Trigonal Ti2TaAlC2 from first principles

This crystal was derived from Ti2NbAlC2 (P3m1; itself made from Ti3AlC2 by substitution) by replacing Nb by Ta.

We optimised the atoms and lattice with plane-wave r2SCAN in our DFT code, keeping the symmetry. For comparison we relaxed it with PBEsol (our DFT code).

Computing times, on virtual CPUs of a shared AMD EPYC server
Method | k-points | One run
r2SCAN (our DFT code) | 12×12×2 | 83 s on 1 CPU
PBEsol (our DFT code) | 12×12×2 | 51 s on 1 CPU
rMS-RPBEl (VASP) | 12×12×2 | not given
r2SCAN+rVV10 (VASP) | 12×12×2 | not given
HSE06 (our DFT code) | 11×11×2 | 2.1 min on 6 CPUs
HSE03 (our DFT code) | 11×11×2 | 2.4 min on 6 CPUs
One run is the wall time to compute the 12-atom cell from scratch, at fixed geometry with those k-points, plus any analysis of its bands, orbitals and charges, which differs between methods.

The formation energy's elemental references include diamond-cubic C. The resistivity is only the part that phonons cause in a perfect, ordered crystal, by the Boltzmann equation with harmonic phonons and no thermal expansion. In tests, half of 74 compounds measured 1.1 to 2 times r2SCAN's value, or 1.2 to 2.1 times PBEsol's, in part from their defects. A quarter measured more, carbides often several times as much, and a few about a third less than was computed. Spin-orbit coupling is left out, and can matter with Ta: in tests with Ta, W, Re, Ir and Pt, leaving it out put the resistivity 4 to 36% low. The mean over directions is the inverse of the mean conductivity, and is near a polycrystal's value.

The crystal is trigonal (P3m1). Its primitive cell in extended XYZ format, in Å:
12
Lattice="3.0912 0 0 -1.5456 2.677 0 0 0 18.6541" pbc="T T T"
C 0 1.785 8.089
C 1.546 0.892 17.308
C 0 1.785 1.333
C 1.546 0.892 10.648
Al 0 0 13.974
Al 0 0 4.653
Ti 0 1.785 16.22
Ti 0 1.785 11.709
Ti 1.546 0.892 2.428
Ti 0 0 9.338
Ta 1.546 0.892 6.898
Ta 0 0 18.652

Method | Formation energy (eV/atom) | Volume per atom (Å³) | Resistivity from phonons at 300 K (mean over directions), in μΩ cm | Bulk modulus (GPa)
r2SCAN | −0.879 | 12.86 | 37.0 | n/a
PBEsol | −0.812 | 12.66 | 33.4 | 184

It has no band gap in r2SCAN, and the states at the Fermi level are mainly Ti d and Ta d. It has none in HSE06 or HSE03 either.

At 0 K, r2SCAN finds no imaginary vibration in a supercell of 600 atoms.